Ti2V4W3 (P-3m1)

The starting structure is a calculated one from the Alexandria database (agm005629093).

How was it computed?
Structure relaxed by r2SCAN in our DFT code. Also run on that structure: the hybrid HSE06 (our DFT code). Relaxed separately: PBEsol (our DFT code) and the machine-learned potential MACE-MPA-0.

Computing times, on virtual CPUs of a shared AMD EPYC server
Method | k-points | One run
r2SCAN (our DFT code) | 8×8×4 | 38 s on 1 CPU
r2SCAN (VASP) | 8×8×4 | not given
PBEsol (our DFT code) | 8×8×4 | 25 s on 1 CPU
r2SCAN+D3(BJ) (our DFT code) | 8×8×4 | 22 s on 1 CPU
HSE06 (our DFT code) | 8×8×4 | 80 s on 6 CPUs
HSEsol (our DFT code) | 8×8×4 | 48 s on 6 CPUs
MACE-MPA-0 | n/a | under 1 s on 1 CPU
One run is the wall time to compute the 9-atom cell from scratch, at fixed geometry with those k-points, plus any analysis of its bands, orbitals and charges, which differs between methods.

HSE06 tends to make a metal's bands too wide and its moments too large, so a GGA is often nearer to measurement. The density of states is a broadened average over interpolated bands, and can be 20% or more from the value at the Fermi level itself.

What does the calculation predict?
Property | Method and value
Formation energy (eV/atom) | r2SCAN gives −0.017, PBEsol gives −0.028, MACE-MPA-0 gives −0.023
Volume per atom (Å³) | r2SCAN gives 14.79, PBEsol gives 14.46, MACE-MPA-0 gives 15.00
Bulk modulus (GPa) | PBEsol gives 215, MACE-MPA-0 gives 202
Density of states at E_F (states/eV per atom) | r2SCAN gives 1.42, HSE06 gives 1.16, PBEsol gives 1.41
Shear modulus (GPa) | PBEsol gives 64, MACE-MPA-0 gives 45
Debye temperature from elasticity (K) | PBEsol gives 334, MACE-MPA-0 gives 282
Highest phonon at Γ (cm⁻¹) | PBEsol gives 270, MACE-MPA-0 gives 260

It has no band gap in r2SCAN, and the states at the Fermi level are mainly V d and Ti d. It has none in HSE06 or HSEsol either.

What is known of its stability?
At 0 K, PBEsol finds no imaginary vibration at the zone centre.

Where are the atoms?
The crystal is trigonal, P-3m1 (No. 164), with a = 4.370 Å, c = 8.047 Å. Its sites are Ti 2d (1/3, 2/3, 0.220); V 2c (0, 0, 0.335), 2d (2/3, 1/3, 0.109); W 1a (0, 0, 0), 2d (2/3, 1/3, 0.438).